MnPt3Ni12 (P4/mmm)

This crystal was modelled from MnCo3Ni12 (P4/mmm) by replacing Co by Pt.

Method
The DFT code relaxed the cell in PBEsol, with the DFT code's soft PAW datasets, plane waves to 420 eV, Gaussian smearing of 0.1 eV. That geometry also served for the hybrid HSE06. A copy was also relaxed with the machine-learned potential PET-OMat-S.

Computing times, on virtual CPUs of a shared AMD EPYC server
Method | k-points | One run
PBEsol | 10×10×3 | 1.9 min on 2 CPUs
r2SCAN | 10×10×3 | 81 s on 2 CPUs
HSE06 | 10×10×3 | 2.5 min on 16 CPUs
HISS | 10×10×3 | 3.3 min on 16 CPUs
PET-OMat-S | n/a | under 1 s on 1 CPU
PBEsol+DMFT (w2dynamics) | 10×10×2 | not given
One run is the wall time to compute the 16-atom cell from scratch, at fixed geometry with those k-points, plus any analysis of its bands, orbitals and charges, which differs between methods. DMFT's k-points and times are for primitive cells, which can have fewer atoms, and one run covers its bands and all the iterations of its loop.

The formation energy's elemental references include antiferromagnetic fcc Mn. HSE06 tends to make a metal's bands too wide and its moments too large, so a GGA is often nearer to measurement. The density of states is a broadened average over interpolated bands, and can be 20% or more from the value at the Fermi level itself. The spins were started parallel, and another order may lie lower. A review of the runs doubts the spin moment per atom and density of states from HISS, as the run may have ended in a false, metastable or unconverged electronic or spin state.

Structure
The crystal is tetragonal (P4/mmm). Its primitive cell in extended XYZ format, in Å:
16
Lattice="3.58 0 0 0 3.58 0 0 0 14.31" pbc="T T T"
Mn 0 0 0
Pt 0 0 7.155
Pt 0 0 3.543
Pt 0 0 10.767
Ni 1.79 1.79 0
Ni 1.79 1.79 7.155
Ni 1.79 1.79 3.517
Ni 1.79 1.79 10.792
Ni 0 1.79 1.714
Ni 0 1.79 12.596
Ni 1.79 0 1.714
Ni 1.79 0 12.596
Ni 0 1.79 5.342
Ni 0 1.79 8.968
Ni 1.79 0 5.342
Ni 1.79 0 8.968

Stability
At 0 K, PET-OMat-S finds no imaginary vibration in a supercell of 64 atoms.

Properties
Formation energy (eV/atom): PBEsol gives −0.060, PET-OMat-S gives −0.081
Spin moment per atom (μB): PBEsol gives 0.73, HSE06 gives 0.99
Volume per atom (Å³): PBEsol gives 11.46, PET-OMat-S gives 11.91
Bulk modulus (GPa): PET-OMat-S gives 194
Density of states within 0.4 eV of E_F (states/eV per atom): PBEsol gives 1.43, HSE06 gives 0.40

It has no band gap in PBEsol, and the states at the Fermi level are mainly Ni d. It has none in HSE06 or HISS either. Dynamical mean-field theory (PBEsol+DMFT in w2dynamics; U = 6 eV and J = 0.76 eV on Mn d; U = 8.5 eV and J = 0.93 eV on Ni d) describes the paramagnet at 600 K. Such results depend on U and J. The paramagnet is a metal whose carriers scatter off the localised d electrons of Mn, so no mass enhancement is given. It has unscreened d moments of up to 3.5 μB.